Crystal record: Pb2Mg4I11Br (Pm)

Pb2Mg4I11Br was modelled from PbCd2I6 (R3m; itself made from CdI2 by substitution) by replacing Cd by Mg, then replacing 8.33% of the I by Br in an ordered pattern.

VASP relaxed the cell in PBE+D3(BJ), with PBE PAW potentials (Mg, Br, I, Pb_d), a 450 eV cutoff, Gaussian smearing of 0.02 eV. That geometry also served for the hybrid HSE06@PBE (GPAW).

Computing times, on virtual CPUs of a shared server
Method | k-points | One run
PBE+D3(BJ) (VASP) | 5×3×1 | not given
TPSS (VASP) | 5×3×1 | not given
HSE06@PBE (GPAW) | 3×2×1 | 2.4 min on 6 CPUs
One run is the wall time to compute the 18-atom cell from scratch, at fixed geometry with those k-points, plus any analysis of its bands, orbitals and charges, which differs between methods.

The HSE06@PBE k-mesh misses a band edge, which was reached by a step of 0.46 eV along the PBE+D3(BJ) bands. Spin-orbit coupling is left out of the properties listed below, though the crystal holds I and Pb. The formation energy's elemental references include the Br2 molecule and the I2 molecule.

The crystal is monoclinic (Pm). Its primitive cell in POSCAR format:
Pb2Mg4I11Br
1.0
0 3.6453 2.1046
-0.0021 3.6361 -6.2978
-20.8521 -1.209 2.0941
Mg Br I Pb
4 1 11 2
Direct
0 0.9935 0.9978
0.5 0.505 0.9974
0.5 0.0574 0.6732
0 0.5572 0.6731
0.5 0.8533 0.0641
0 0.3581 0.0755
0.5 0.1402 0.9193
0 0.6389 0.9176
0 0.1444 0.4311
0.5 0.6434 0.4318
0 0.8645 0.5942
0.5 0.3643 0.5942
0 0.2502 0.7522
0.5 0.7503 0.7521
0 0.7466 0.2311
0.5 0.2437 0.2324
0.5 0.9434 0.3316
0 0.4455 0.3315

Property | Method and value
Band gap (eV) | PBE+D3(BJ) gives 2.43, HSE06@PBE gives 3.02
Formation energy (eV/atom) | PBE+D3(BJ) gives −1.227
Volume per atom (Å³) | PBE+D3(BJ) gives 35.46

In PBE+D3(BJ) the gap is indirect; the valence edge is mainly I p; the conduction edge is mainly I p and Pb p. Local-orbital PBEsol+D3(BJ) in the program SIESTA disagrees on the volume per atom, giving 32.51 Å³.

At 0 K, the machine-learned potential PET-OMat-S+D3(BJ) finds no imaginary vibration in a supercell of 36 atoms.